Relaxed structures: TiSi

A uniaxial stress strained TiSi along [001]. Positive strain is tensile. The atoms and the rest of the lattice relaxed, so that the only stress is the imposed one.

TiSi (Cmmm), relaxed in SG4 (VASP):
{"group": "Cmmm", "cell": {"a": 3.633, "b": 4.1, "c": 3.784}, "sites": [["Si", "2d", 0, 0, 0.5], ["Ti", "2b", 0, 0.5, 0]]}

TiSi (Cmmm), relaxed in HSE06 (our DFT code):
{"group": "Cmmm", "cell": {"a": 3.605, "b": 4.202, "c": 3.794}, "sites": [["Si", "2d", 0, 0, 0.5], ["Ti", "2b", 0, 0.5, 0]]}

TiSi (Cmmm), +0.5% uniaxial strain along [001], relaxed in r2SCAN (our DFT code):
{"group": "Cmmm", "cell": {"a": 3.648, "b": 4.127, "c": 3.824}, "sites": [["Si", "2d", 0, 0, 0.5], ["Ti", "2b", 0, 0.5, 0]]}

TiSi (Cmmm), +0.5% uniaxial strain along [001], relaxed in PBEsol (VASP):
{"group": "Cmmm", "cell": {"a": 3.623, "b": 4.095, "c": 3.806}, "sites": [["Si", "2d", 0, 0, 0.5], ["Ti", "2b", 0, 0.5, 0]]}

TiSi (Cmmm), +0.5% uniaxial strain along [001], relaxed in SG4 (VASP):
{"group": "Cmmm", "cell": {"a": 3.626, "b": 4.094, "c": 3.803}, "sites": [["Si", "2d", 0, 0, 0.5], ["Ti", "2b", 0, 0.5, 0]]}

TiSi (Cmmm), +0.5% uniaxial strain along [001], relaxed in HSE06 (our DFT code):
{"group": "Cmmm", "cell": {"a": 3.603, "b": 4.18, "c": 3.813}, "sites": [["Si", "2d", 0, 0, 0.5], ["Ti", "2b", 0, 0.5, 0]]}

TiSi (Cmmm), +1% uniaxial strain along [001], relaxed in r2SCAN (our DFT code):
{"group": "Cmmm", "cell": {"a": 3.642, "b": 4.119, "c": 3.843}, "sites": [["Si", "2d", 0, 0, 0.5], ["Ti", "2b", 0, 0.5, 0]]}

TiSi (Cmmm), +1% uniaxial strain along [001], relaxed in SG4 (VASP):
{"group": "Cmmm", "cell": {"a": 3.619, "b": 4.087, "c": 3.822}, "sites": [["Si", "2d", 0, 0, 0.5], ["Ti", "2b", 0, 0.5, 0]]}

TiSi (Cmmm), +1% uniaxial strain along [001], relaxed in HSE06 (our DFT code):
{"group": "Cmmm", "cell": {"a": 3.604, "b": 4.156, "c": 3.832}, "sites": [["Si", "2d", 0, 0, 0.5], ["Ti", "2b", 0, 0.5, 0]]}

TiSi (Cmmm), +1.5% uniaxial strain along [001], relaxed in r2SCAN (our DFT code):
{"group": "Cmmm", "cell": {"a": 3.636, "b": 4.111, "c": 3.862}, "sites": [["Si", "2d", 0, 0, 0.5], ["Ti", "2b", 0, 0.5, 0]]}

TiSi (Cmmm), +1.5% uniaxial strain along [001], relaxed in PBEsol (VASP):
{"group": "Cmmm", "cell": {"a": 3.61, "b": 4.079, "c": 3.844}, "sites": [["Si", "2d", 0, 0, 0.5], ["Ti", "2b", 0, 0.5, 0]]}

TiSi (Cmmm), +1.5% uniaxial strain along [001], relaxed in SG4 (VASP):
{"group": "Cmmm", "cell": {"a": 3.612, "b": 4.08, "c": 3.841}, "sites": [["Si", "2d", 0, 0, 0.5], ["Ti", "2b", 0, 0.5, 0]]}

TiSi (Cmmm), +1.5% uniaxial strain along [001], relaxed in HSE06 (our DFT code):
{"group": "Cmmm", "cell": {"a": 3.601, "b": 4.144, "c": 3.851}, "sites": [["Si", "2d", 0, 0, 0.5], ["Ti", "2b", 0, 0.5, 0]]}

TiSi (Cmmm), +1.5% uniaxial strain along [001], other dimensions held, relaxed in r2SCAN (our DFT code):
{"group": "Cmmm", "cell": {"a": 3.655, "b": 4.132, "c": 3.862}, "sites": [["Si", "2d", 0, 0, 0.5], ["Ti", "2b", 0, 0.5, 0]]}

TiSi (Cmmm), +1.5% uniaxial strain along [001], other dimensions held, relaxed in PBEsol (VASP):
{"group": "Cmmm", "cell": {"a": 3.63, "b": 4.102, "c": 3.844}, "sites": [["Si", "2d", 0, 0, 0.5], ["Ti", "2b", 0, 0.5, 0]]}

TiSi (Cmmm), +1.5% uniaxial strain along [001], other dimensions held, relaxed in SG4 (VASP):
{"group": "Cmmm", "cell": {"a": 3.632, "b": 4.102, "c": 3.841}, "sites": [["Si", "2d", 0, 0, 0.5], ["Ti", "2b", 0, 0.5, 0]]}

TiSi (Cmmm), +1.5% uniaxial strain along [001], other dimensions held, relaxed in HSE06 (our DFT code):
{"group": "Cmmm", "cell": {"a": 3.605, "b": 4.201, "c": 3.851}, "sites": [["Si", "2d", 0, 0, 0.5], ["Ti", "2b", 0, 0.5, 0]]}
